Computed properties of Sn4TeSeS6 (C2)

This crystal was built from SnS2 (Fd-3m) by relaxing it anew from a structure of space group I-42d, then replacing 25% of the S by Se in an ordered pattern, then making a 1 + 1 superlattice of Se and Te (001) planes ({101} on the underlying tetragonal axes).

How was it computed?
Structure relaxed by r2SCAN in the program VASP. Also run on that structure: G0W0@PBE (VASP). Relaxed separately: PBEsol (VASP).

Computing times, on virtual CPUs of a shared server
Method | k-points | One run
r2SCAN (VASP) | 5×4×2 | not given
r2SCAN (GPAW) | 5×4×2 | 8.4 min on 8 CPUs
PBEsol (VASP) | 5×4×2 | not given
GLLB-SC (GPAW) | 5×4×2 | 1.8 min on 8 CPUs
HSE06@PBE (GPAW) | 3×2×1 | 47 s on 4 CPUs
G0W0@PBE (VASP) | 2×2×1 | not given
One run is the wall time to compute the 12-atom cell from scratch, at fixed geometry with those k-points, plus any analysis of its bands, orbitals and charges, which differs between methods.

The G0W0@PBE gap is rough, as its k-mesh is coarse. Spin-orbit coupling is left out of the properties listed below, though the crystal holds Te. The formation energy's elemental references include the S8 molecule.

Where are the atoms?
{"space_group": "C2 (No. 5)", "abc_angstrom": [11.604, 5.964, 12.122], "angles": [90, 117.42, 90], "sites": [["S", "4c", 0.3872, 0.3045, 0.1428], ["S", "4c", 0.1203, 0.3018, 0.3745], ["Te", "2a", 0, 0.3486, 0], ["Se", "2b", 0, 0.8195, 0.5], ["S", "4c", 0.2472, 0.3173, 0.7437], ["Sn", "4c", 0.0668, 0.0608, 0.1965], ["Sn", "4c", 0.4403, 0.0566, 0.3175]]}

What does the calculation predict?
Method | Band gap (eV) | Formation energy (eV/atom) | Volume per atom (Å³) | Harmonic-mean electron mass (m_e)
r2SCAN | 1.88 | −0.377 | 31.03 | 0.351
G0W0@PBE | 2.54 | n/a | n/a | n/a
PBEsol | 1.27 | −0.271 | 29.29 | 0.251

In r2SCAN the gap is nearly direct in this ordered cell; the valence edge is mainly Te p and S p; the conduction edge is mainly S p and Sn s.

What is known of its stability?
At 0 K, the machine-learned potential PET-OMat-S+D3(BJ) finds no imaginary vibration in a supercell of 48 atoms.